Crystal record: Ge3As4 (P31c)

Ge3As4 was built from Si3N4 (P31c) by replacing Si by Ge, then replacing N by As.

Method
The geometry is from PBEsol (420 eV cutoff) under symmetry constraints. Values from the machine-learned potential SevenNet-l3i5 and r2SCAN follow a separate relaxation.

Computing times, on virtual CPUs of a shared Intel Xeon (Granite Rapids) server
Method | k-points | One run
PBEsol | 3×3×3 | 2.7 min on 4 CPUs
r2SCAN | 3×3×3 | 2.8 min on 2 CPUs
SevenNet-l3i5 | n/a | under 1 s on 1 CPU
One run is the wall time to compute the 28-atom cell from scratch, at fixed geometry with those k-points, plus any analysis of its bands, orbitals and charges, which differs between methods.

An atom moved by 0.9 Å as the cell relaxed, so its bonds may not be those that it was built with.

Structure
Trigonal, P31c (No. 159), with a = 10.317 Å, c = 7.387 Å
As 6c (0.3321, 0.3235, 0.418), 2a (0, 0, 0.121), 6c (0.3853, 0.0894, 0.282), 2b (1/3, 2/3, 0.051)
Ge 6c (0.0773, 0.5646, 0.178), 6c (0.0733, 0.2503, 0.497)

Ge has 4 As at 2.45 to 2.54 Å.

Properties
Property | PBEsol | SevenNet-l3i5 | r2SCAN
Band gap (eV) | 0.00 | n/a | 0.31
Formation energy (eV/atom) | 0.131 | 0.085 | 0.115
Volume per atom (Å³) | 24.32 | 25.27 | 25.06
Bulk modulus (GPa) | n/a | 33 | n/a
Harmonic-mean electron mass (m_e) | n/a | n/a | 0.337
Harmonic-mean hole mass (m_e) | n/a | n/a | 0.47

It has no band gap in PBEsol.

Stability
At 0 K, SevenNet-l3i5 finds no imaginary vibration in a supercell of 56 atoms. In PBEsol it is unstable against its elements.